Relaxed structures: KTaO3

In KTaO3, one Ta atom in 8 was replaced by As or Rh. All runs used one cell of 40 atoms, in which the atoms and the lattice relaxed.

KTaO3 (Pm-3m), relaxed in SOGGA11 (VASP):
{"group": "Pm-3m", "cell": {"a": 4.052}, "sites": [["K", "1a", 0, 0, 0], ["O", "3c", 0, 0.5, 0.5], ["Ta", "1b", 0.5, 0.5, 0.5]]}

As substituting for Ta in KTaO3 (Pm-3m), 1 in 8, relaxed in r2SCAN (VASP):
{"group": "Pm-3m", "cell": {"a": 7.931}, "sites": [["As", "1a", 0, 0, 0], ["K", "8g", 0.2473, 0.2473, 0.2473], ["O", "6e", 0, 0, 0.2405], ["O", "6f", 0.2496, 0.5, 0.5], ["O", "12h", 0, 0.2493, 0.5], ["Ta", "1b", 0.5, 0.5, 0.5], ["Ta", "3c", 0, 0.5, 0.5], ["Ta", "3d", 0, 0, 0.5]]}

As substituting for Ta in KTaO3 (Pm-3m), 1 in 8, relaxed in PBEsol (Quantum ESPRESSO):
{"group": "Pm-3m", "cell": {"a": 7.92}, "sites": [["As", "1a", 0, 0, 0], ["K", "8g", 0.2477, 0.2477, 0.2477], ["O", "6e", 0, 0, 0.2424], ["O", "6f", 0.2497, 0.5, 0.5], ["O", "12h", 0, 0.2495, 0.5], ["Ta", "1b", 0.5, 0.5, 0.5], ["Ta", "3c", 0, 0.5, 0.5], ["Ta", "3d", 0, 0, 0.5]]}

As substituting for Ta in KTaO3 (Pm-3m), 1 in 8, relaxed in SOGGA11 (VASP):
{"group": "Pm-3m", "cell": {"a": 8.044}, "sites": [["As", "1a", 0, 0, 0], ["K", "8g", 0.2472, 0.2472, 0.2472], ["O", "6e", 0, 0, 0.2413], ["O", "6f", 0.2496, 0.5, 0.5], ["O", "12h", 0, 0.2493, 0.5], ["Ta", "1b", 0.5, 0.5, 0.5], ["Ta", "3c", 0, 0.5, 0.5], ["Ta", "3d", 0, 0, 0.5]]}

Rh substituting for Ta in KTaO3 (Pm-3m), 1 in 8, spin-polarized, relaxed in r2SCAN (VASP):
{"group": "Pm-3m", "cell": {"a": 7.968}, "sites": [["K", "8g", 0.2478, 0.2478, 0.2478], ["O", "6e", 0, 0, 0.2487], ["O", "6f", 0.2498, 0.5, 0.5], ["O", "12h", 0, 0.2499, 0.5], ["Rh", "1a", 0, 0, 0], ["Ta", "1b", 0.5, 0.5, 0.5], ["Ta", "3c", 0, 0.5, 0.5], ["Ta", "3d", 0, 0, 0.5]]}

Rh substituting for Ta in KTaO3 (Pm-3m), 1 in 8, spin-polarized, relaxed in PBEsol (Quantum ESPRESSO):
{"group": "Pm-3m", "cell": {"a": 7.949}, "sites": [["K", "8g", 0.2478, 0.2478, 0.2478], ["O", "6e", 0, 0, 0.2488], ["O", "6f", 0.2498, 0.5, 0.5], ["O", "12h", 0, 0.25, 0.5], ["Rh", "1a", 0, 0, 0], ["Ta", "1b", 0.5, 0.5, 0.5], ["Ta", "3c", 0, 0.5, 0.5], ["Ta", "3d", 0, 0, 0.5]]}

Rh substituting for Ta in KTaO3 (Pm-3m), 1 in 8, spin-polarized, relaxed in SOGGA11 (VASP):
{"group": "Pm-3m", "cell": {"a": 8.081}, "sites": [["K", "8g", 0.2483, 0.2483, 0.2483], ["O", "6e", 0, 0, 0.2491], ["O", "6f", 0.2498, 0.5, 0.5], ["O", "12h", 0, 0.25, 0.5], ["Rh", "1a", 0, 0, 0], ["Ta", "1b", 0.5, 0.5, 0.5], ["Ta", "3c", 0, 0.5, 0.5], ["Ta", "3d", 0, 0, 0.5]]}
